Relaxed structures: In2Ga2P3Sb

One point defect at a time was put into In2Ga2P3Sb: Sb-on-Ga antisite; In vacancy; Ga-on-Sb antisite. The perfect cell has 32 atoms. Its lattice was held, and the atoms relaxed.

A neutral Sb-on-Ga antisite in In2Ga2P3Sb (Cmm2), 32-atom cell, relaxed in PBEsol (VASP):
32
Lattice="-8.175 0 -5.8564 8.175 0 -5.8564 0 -8.2478 -5.8564" pbc="T T T"
P -4.088 -8.055 -13.23
P 4.088 -8.218 -13.118
P -0.01 -4.188 -13.046
Ga 4.088 -6.286 -11.662
Ga -4.088 -6.2 -11.684
Ga -0.183 -2.252 -11.67
Ga -0.035 -6.098 -11.637
P 2.023 -6.218 -10.412
P 6.152 -6.218 -10.412
P -2.142 -2.093 -10.375
P -6.1 -6.175 -10.344
P -2.075 -6.175 -10.344
P 1.682 -2.14 -10.278
In 1.897 -4.211 -8.877
In 6.278 -4.211 -8.877
In -2.088 -0.015 -8.933
In 2.075 -0.016 -8.872
In -6.206 -4.111 -8.822
In -1.969 -4.111 -8.822
Sb 4.088 -4.054 -7.279
P 0.01 -4.188 -7.189
Sb -0.031 -0.039 -7.16
Sb -4.088 -3.997 -7.089
Ga 0.035 -6.098 -5.781
Ga 0.183 -2.252 -5.813
Ga 4.088 -1.904 -5.84
Sb -4.088 -1.641 -5.492
P 2.142 -2.093 -4.519
P -1.682 -2.14 -4.421
In 2.088 -0.015 -3.077
In -2.075 -0.016 -3.015
Sb 0.031 -0.039 -1.304

A neutral In vacancy in In2Ga2P3Sb (Cmm2), 32-atom cell, relaxed in PBEsol (VASP):
31
Lattice="-8.175 0 -5.8564 8.175 0 -5.8564 0 -8.2478 -5.8564" pbc="T T T"
P -0.005 -4.094 -13.046
Ga -0.108 -2.05 -11.747
Ga -3.993 -6.321 -11.6
Ga 4.148 -6.318 -11.577
Ga -0.039 -6.057 -11.625
P -6.139 -6.24 -10.441
P 2.031 -6.171 -10.351
P 2.036 -2.008 -10.441
P 6.151 -6.156 -10.275
P -2.024 -2.091 -10.274
P -1.961 -6.408 -10.246
In -1.922 -4.257 -8.907
In -6.226 -4.18 -8.879
In 1.949 -4.068 -8.879
In 6.253 -3.991 -8.907
In 2.409 0 -8.874
In -2.113 0 -8.791
P -0.005 -4.153 -7.189
Sb -4.056 -4.145 -7.178
Sb 4.119 -4.103 -7.178
P -4.192 0 -7.204
Sb 0.17 0 -7.204
P 4.488 0 -7.143
Ga -0.108 -6.198 -5.891
Ga -0.039 -2.19 -5.768
Ga -3.993 -1.927 -5.744
Ga 4.148 -1.93 -5.721
P 2.031 -2.077 -4.494
P -1.961 -1.839 -4.39
In 1.897 0 -2.997
Sb -0.805 0 -1.71

A neutral Ga-on-Sb antisite in In2Ga2P3Sb (Cmm2), 32-atom cell, spin-polarized, relaxed in PBEsol (VASP):
{"group": "Fmm2", "cell": {"a": 16.35, "b": 16.496, "c": 11.713}, "sites": [["Ga", "4a", 0, 0, 0.4032], ["Ga", "8c", 0, 0.1267, 0.502], ["Ga", "8c", 0, 0.1334, 0.0017], ["Ga", "16e", 0.2482, 0.1174, 0.5065], ["In", "8d", 0.1129, 0, 0.2404], ["In", "8d", 0.1356, 0, 0.7447], ["In", "16e", 0.1192, 0.249, 0.2435], ["P", "8c", 0, 0.2476, 0.3853], ["P", "8d", 0.2401, 0, 0.3847], ["P", "16e", 0.1239, 0.1251, 0.113], ["P", "16e", 0.125, 0.1252, 0.6174], ["Sb", "4a", 0, 0, 0.8835], ["Sb", "8b", 0.25, 0.25, 0.3869]]}
